Relaxed structures: InGaSb2

In InGaSb2, every Ga atom was replaced by B or Au. Each began in the structure of InGaSb2, and the atoms and the lattice relaxed within its symmetry.

InGaSb2 (Pmm2), relaxed in HSE12s+SOC (our DFT code):
{"group": "Pmm2", "cell": {"a": 5.654, "b": 5.708, "c": 3.162}, "sites": [["Ga", "1a", 0, 0, 0.0431], ["In", "1d", 0.5, 0.5, 0.9792], ["Sb", "1b", 0, 0.5, 0.2533], ["Sb", "1c", 0.5, 0, 0.7245]]}

InGaSb2 (Pmm2), relaxed in HSE06 (our DFT code):
{"group": "Pmm2", "cell": {"a": 5.703, "b": 5.738, "c": 3.133}, "sites": [["Ga", "1a", 0, 0, 0.0111], ["In", "1d", 0.5, 0.5, 0.9887], ["Sb", "1b", 0, 0.5, 0.2537], ["Sb", "1c", 0.5, 0, 0.7465]]}

InGaSb2 (Pmm2), relaxed in LDA (SIESTA):
{"group": "Pmm2", "cell": {"a": 5.621, "b": 5.661, "c": 3.122}, "sites": [["Ga", "1a", 0, 0, 0.0129], ["In", "1d", 0.5, 0.5, 0.9816], ["Sb", "1b", 0, 0.5, 0.2582], ["Sb", "1c", 0.5, 0, 0.7473]]}

InBSb2 (Pmm2), unstable to distortion according to a learned potential, relaxed in HSE06 (our DFT code):
{"group": "Pmm2", "cell": {"a": 5.269, "b": 5.309, "c": 3.253}, "sites": [["B", "1a", 0, 0, 0.0052], ["In", "1d", 0.5, 0.5, 0.9896], ["Sb", "1b", 0, 0.5, 0.2821], ["Sb", "1c", 0.5, 0, 0.7231]]}

InAuSb2 (Pmm2), relaxed in PBEsol (our DFT code):
{"group": "Pmm2", "cell": {"a": 5.513, "b": 5.523, "c": 3.202}, "sites": [["Au", "1a", 0, 0, 0.8721], ["In", "1d", 0.5, 0.5, 0.3735], ["Sb", "1b", 0, 0.5, 0.7444], ["Sb", "1c", 0.5, 0, 0.01]]}

InAuSb2 (Pmm2), relaxed in r2SCAN (our DFT code):
{"group": "Pmm2", "cell": {"a": 5.56, "b": 5.561, "c": 3.259}, "sites": [["Au", "1a", 0, 0, 0.8752], ["In", "1d", 0.5, 0.5, 0.3751], ["Sb", "1b", 0, 0.5, 0.7344], ["Sb", "1c", 0.5, 0, 0.0154]]}

InAuSb2 (Pmm2), relaxed in mBEEF (VASP):
{"group": "Pmm2", "cell": {"a": 5.508, "b": 5.536, "c": 3.216}, "sites": [["Au", "1a", 0, 0, 0.8737], ["In", "1d", 0.5, 0.5, 0.3635], ["Sb", "1b", 0, 0.5, 0.7792], ["Sb", "1c", 0.5, 0, 0.9836]]}

InAuSb2 (Pmm2), relaxed in HSE12s+SOC (our DFT code):
{"group": "Pmm2", "cell": {"a": 5.593, "b": 5.597, "c": 3.168}, "sites": [["Au", "1a", 0, 0, 0.8741], ["In", "1d", 0.5, 0.5, 0.3751], ["Sb", "1b", 0, 0.5, 0.7397], ["Sb", "1c", 0.5, 0, 0.0111]]}

InAuSb2 (Pmm2), relaxed in HSE06 (our DFT code):
{"group": "Pmm2", "cell": {"a": 5.598, "b": 5.601, "c": 3.175}, "sites": [["Au", "1a", 0, 0, 0.8733], ["In", "1d", 0.5, 0.5, 0.3745], ["Sb", "1b", 0, 0.5, 0.739], ["Sb", "1c", 0.5, 0, 0.0133]]}

InAuSb2 (Pmm2), relaxed in LDA (SIESTA):
{"group": "Pmm2", "cell": {"a": 5.503, "b": 5.51, "c": 3.171}, "sites": [["Au", "1a", 0, 0, 0.8729], ["In", "1d", 0.5, 0.5, 0.3748], ["Sb", "1b", 0, 0.5, 0.7274], ["Sb", "1c", 0.5, 0, 0.0249]]}

InAuSb2 (Pmm2), held on the lattice of InGaSb2, relaxed in PBEsol (our DFT code):
{"group": "Pmm2", "cell": {"a": 5.626, "b": 5.652, "c": 3.138}, "sites": [["Au", "1a", 0, 0, 0.3726], ["In", "1d", 0.5, 0.5, 0.8703], ["Sb", "1b", 0, 0.5, 0.2659], ["Sb", "1c", 0.5, 0, 0.4913]]}

InAuSb2 (Pmm2), held on the lattice of InGaSb2, relaxed in r2SCAN (our DFT code):
{"group": "Pmm2", "cell": {"a": 5.711, "b": 5.752, "c": 3.155}, "sites": [["Au", "1a", 0, 0, 0.374], ["In", "1d", 0.5, 0.5, 0.863], ["Sb", "1b", 0, 0.5, 0.2516], ["Sb", "1c", 0.5, 0, 0.5115]]}

InAuSb2 (Pmm2), held on the lattice of InGaSb2, relaxed in mBEEF (VASP):
{"group": "Pmm2", "cell": {"a": 5.4, "b": 5.89, "c": 3.17}, "sites": [["Au", "1a", 0, 0, 0.3623], ["In", "1d", 0.5, 0.5, 0.8033], ["Sb", "1b", 0, 0.5, 0.2959], ["Sb", "1c", 0.5, 0, 0.5385]]}

InAuSb2 (Pmm2), held on the lattice of InGaSb2, relaxed in HSE06 (our DFT code):
{"group": "Pmm2", "cell": {"a": 5.717, "b": 5.734, "c": 3.134}, "sites": [["Au", "1a", 0, 0, 0.3743], ["In", "1d", 0.5, 0.5, 0.8723], ["Sb", "1b", 0, 0.5, 0.2527], ["Sb", "1c", 0.5, 0, 0.5008]]}
